Eu3Pd6Ge2 (Im-3m)

The starting structure is that of Eu3Ni6Si2 (Im-3m), with Ni replaced by Pd, and Si replaced by Ge.

Method
VASP relaxed the atoms and the lattice in PBE+U, with PBE PAW potentials (Ge_d, Pd, Eu), a 520 eV cutoff, Gaussian smearing of 0.1 eV, U = 6 eV on Eu f and 4×4×4 k-points along the computed cell's own vectors. The spins are collinear and spin–orbit coupling is left out, so no moment has an orbital part. An atom's moment is the part within a sphere round it, so the atoms' moments needn't add up to the cell's. In a test, a search of spin orders like the one below ended with antiparallel spins for three in four known antiferromagnets, and with parallel ones for seven in eight ferromagnets.

Computing times, on virtual CPUs of a shared Intel Xeon server
Method | k-points | Work | Runs | Total CPU time
PBE+U (VASP) | 4×4×4 | 1 cell of 22 atoms, relaxed | 4 | 42 h
A total includes any relaxation, mostly from another method's geometry, and further runs for band edges, spin states, other properties or references, whose cells and meshes can differ.

The PBE+U formation energy is against the pure elements, each relaxed by the same method, and has no fitted corrections. In a test on known compounds, such values lay typically 0.05 eV per atom from measured enthalpies, and over 0.18 in one case of ten. It doesn't show whether the crystal is stable against other compounds.

Structure
The crystal is cubic, Im-3m (No. 229), with a = 9.719 Å. These and the sites are of the conventional cell, and the computed one has 22 atoms.

Element | Site | Position | Spin moment in PBE+U (μB)
Ge | 8c | 1/4, 1/4, 1/4 | 0.00
Pd | 24h | 0, 0.3211, 0.3211 | −0.01
Eu | 12e | 0, 0, 0.2944 | 6.74

Results
Property | Method and value
Net spin moment of the 22-atom cell | PBE+U gives 43.18 μB
Formation energy | PBE+U gives −0.657 eV/atom
Volume | PBE+U gives 20.87 Å³ per atom

In PBE+U the state given has parallel spins, and no gap or one of under 0.1 eV. Its spins started with sizes of 7 μB on Eu. The crystal was first relaxed from a start with parallel spins, and two other patterns of signs were then tried at that geometry. The first state is the one given. The nearest other had antiparallel spins that don't cancel, with a net moment of 28.72 μB for this cell, and lay 7 meV per atom of Eu above it. So small a difference leaves the true order open. The relaxation kept the symmetry of the atoms and their starting spins. Any distortions of under 0.02 Å were then averaged out.